Relaxed structures: ScN

In ScN, one Sc atom in 16 was replaced by Zr or Ta. All runs used one cell of 32 atoms, in which the atoms and the lattice relaxed.

Ta substituting for Sc in ScN (Fm-3m), 1 in 16, relaxed in PBE (Quantum ESPRESSO):
{"group": "Im-3m", "cell": {"a": 8.992}, "sites": [["N", "8c", 0.25, 0.25, 0.25], ["N", "12d", 0, 0.25, 0.5], ["N", "12e", 0, 0, 0.241], ["Sc", "6b", 0, 0, 0.5], ["Sc", "24h", 0, 0.251, 0.251], ["Ta", "2a", 0, 0, 0]]}
